Tetragonal LuScSi from first principles

This crystal was built from CeScSi (I4/mmm) by replacing Ce by Lu.

How was it computed?
PBEsol: plane-wave DFT (VASP), gave the structure
HSE06: hybrid DFT (our DFT code), at the PBEsol geometry
MACE-MPA-0: machine-learned potential, relaxed for itself
r2SCAN: meta-GGA DFT (our DFT code), relaxed for itself

Computing times, on virtual CPUs of a shared AMD EPYC server
Method | k-points | One run
PBEsol (VASP) | 9×9×9 | not given
r2SCAN (our DFT code) | 9×9×9 | 57 s on 1 CPU
HSE06 (our DFT code) | 7×7×7 | 3.5 min on 6 CPUs
MACE-MPA-0 | n/a | under 1 s on 1 CPU
One run is the wall time to compute the 6-atom cell from scratch, at fixed geometry with those k-points, plus any analysis of its bands, orbitals and charges, which differs between methods.

HSE06 tends to make a metal's bands too wide and its moments too large, so a GGA is often nearer to measurement. The density of states is a broadened average over interpolated bands, and can be 20% or more from the value at the Fermi level itself.

What does the calculation predict?
Property | PBEsol | HSE06 | MACE-MPA-0 | r2SCAN
Formation energy (eV/atom) | −0.653 | n/a | −0.634 | −0.695
Volume per atom (Å³) | 21.04 | n/a | 21.90 | 21.65
Bulk modulus (GPa) | n/a | n/a | 74 | 82
Density of states at E_F (states/eV per atom) | 1.20 | 0.69 | n/a | 1.00
Shear modulus (GPa) | n/a | n/a | 49 | 59
Debye temperature from elasticity (K) | n/a | n/a | 328 | 360
Highest phonon at Γ (cm⁻¹) | n/a | n/a | 264 | 301

It has no band gap in PBEsol, and the states at the Fermi level are mainly Sc d and Lu d. It has none in HSE06 either. TM in the program VASP has no result, as it failed a test of convergence.

What is known of its stability?
At 0 K, PBEsol in our DFT code finds no imaginary vibration at the zone centre.

Where are the atoms?
data_LuScSi
_symmetry_space_group_name_H-M 'I4/mmm'
_symmetry_Int_Tables_number 139
_cell_length_a 4.107
_cell_length_b 4.107
_cell_length_c 14.969
_cell_angle_alpha 90
_cell_angle_beta 90
_cell_angle_gamma 90
loop_
_atom_site_label
_atom_site_fract_x
_atom_site_fract_y
_atom_site_fract_z
Si1 0 0 0.3686
Sc1 0 0.5 0
Lu1 0 0 0.1772